Relaxed structures: NiGe

The outermost plane of Ge on both faces of a (001) film of NiGe was replaced by Al or Si. The film has 12 atoms in its cell. They relaxed, at the in-plane lattice that an earlier step gave it.

A (001) film of NiGe, about 9 Å thick, relaxed in PBEsol (VASP):
12
Lattice="5.325 0 0 0 3.4349 0 0 0 20.6007" pbc="T T F"
Ge 3.681 0.859 6.557
Ni 5.201 2.576 7.224
Ni 2.655 2.576 7.782
Ge 1.059 0.859 8.261
Ge 4.307 2.576 9.413
Ni 2.701 0.859 9.945
Ni 0.039 0.859 10.655
Ge 1.644 2.576 11.187
Ge 3.722 0.859 12.34
Ni 5.318 2.576 12.819
Ni 2.538 2.576 13.376
Ge 1.018 0.859 14.044

A (001) film of NiGe, about 9 Å thick, with Al for the outermost Ge, relaxed in PBEsol (VASP):
12
Lattice="5.325 0 0 0 3.4349 0 0 0 20.4947" pbc="T T F"
Al 3.687 0.859 6.718
Ni 5.244 2.576 7.157
Ni 2.596 2.576 7.818
Ge 1.05 0.859 8.211
Ge 4.319 2.576 9.361
Ni 2.709 0.859 9.91
Ni 0.046 0.859 10.585
Ge 1.656 2.576 11.133
Ge 3.713 0.859 12.284
Ni 5.258 2.576 12.677
Ni 2.581 2.576 13.338
Al 1.024 0.859 13.777

A (001) film of NiGe, about 9 Å thick, with Si for the outermost Ge, relaxed in PBEsol (VASP):
12
Lattice="5.325 0 0 0 3.4349 0 0 0 20.4947" pbc="T T F"
Si 3.723 0.859 6.872
Ni 5.154 2.576 7.152
Ni 2.648 2.576 7.76
Ge 1.033 0.859 8.212
Ge 4.332 2.576 9.412
Ni 2.716 0.859 9.853
Ni 0.054 0.859 10.642
Ge 1.669 2.576 11.083
Ge 3.696 0.859 12.283
Ni 5.31 2.576 12.735
Ni 2.491 2.576 13.343
Si 1.06 0.859 13.622
